Monoclinic Cs2TeBr3Cl3 from first principles

This crystal was derived from Rb2TeBr6 (I4/m) by replacing 50% of the Br by Cl in an ordered pattern, then replacing Rb by Cs.

Method
Structure relaxed by r2SCAN in our DFT code. Relaxed separately: the hybrid HSE06 (our DFT code) and PBEsol (our DFT code).

Computing times, on virtual CPUs of a shared AMD EPYC server
Method | k-points | One run
r2SCAN (our DFT code) | 5×5×5 | 2 min on 1 CPU
PBEsol (our DFT code) | 5×5×5 | 74 s on 1 CPU
r2SCAN+rVV10 (our DFT code) | 5×5×5 | 65 s on 1 CPU
HSE06 (our DFT code) | 3×3×3 | 64 s on 2 CPUs
HSE12 (our DFT code) | 3×3×3 | 1.9 min on 1 CPU
One run is the wall time to compute the 9-atom cell from scratch, at fixed geometry with those k-points, plus any analysis of its bands, orbitals and charges, which differs between methods. Semilocal runs correct the energies, forces and stresses of HSE06 (our DFT code) and HSE12 (our DFT code) for a coarse k-mesh, and a single run's time leaves them out.

To within 0.02 Å, the relaxed crystal has the higher symmetry Fmm2. In a test of crystals so near a higher symmetry, about one in twenty had stopped over 1 meV per atom short of its minimum. Spin-orbit coupling is left out of the properties listed below, though the crystal holds Te. The formation energy's elemental references include the Br2 molecule. The HSE06 k-mesh is coarse, which can put its gap about 0.05 eV off.

Structure
The crystal is monoclinic (Cm). Its primitive cell in extended XYZ format, in Å:
9
Lattice="-3.847 3.8476 5.4408 3.847 -3.8476 5.4408 3.8068 3.8072 -5.4408" pbc="T T T"
Cl 3.789 3.825 -2.881
Cl 3.789 3.825 2.881
Cl 5.83 1.783 0
Br 1.916 1.932 0
Br 1.875 1.891 5.441
Br 1.87 5.744 0
Cs -0.031 3.839 2.721
Cs 3.816 -0.009 2.72
Te 7.642 -0.028 0

Properties
Method | Band gap (eV) | Formation energy (eV/atom) | Volume per atom (Å³) | Mean static permittivity
r2SCAN | 2.42 | −1.449 | 35.42 | 7.3
HSE06 | 3.01 | −1.294 | 37.13 | n/a
PBEsol | 2.10 | −1.326 | 33.83 | 8.5

In r2SCAN the gap is indirect; the valence edge is mainly Br p and Cl p; the conduction edge is mainly Te p and Br p. BLYP in the program VASP disagrees on the volume per atom, giving 41.69 Å³. Local-orbital PBEsol+D3(BJ) in the program SIESTA disagrees on the volume per atom, giving 29.85 Å³.

Experiment
A sample of this composition has been made, with a cell that fits Fm-3m (Folgueras et al., 2021).

Stability
At 0 K, r2SCAN finds no imaginary vibration at the zone centre.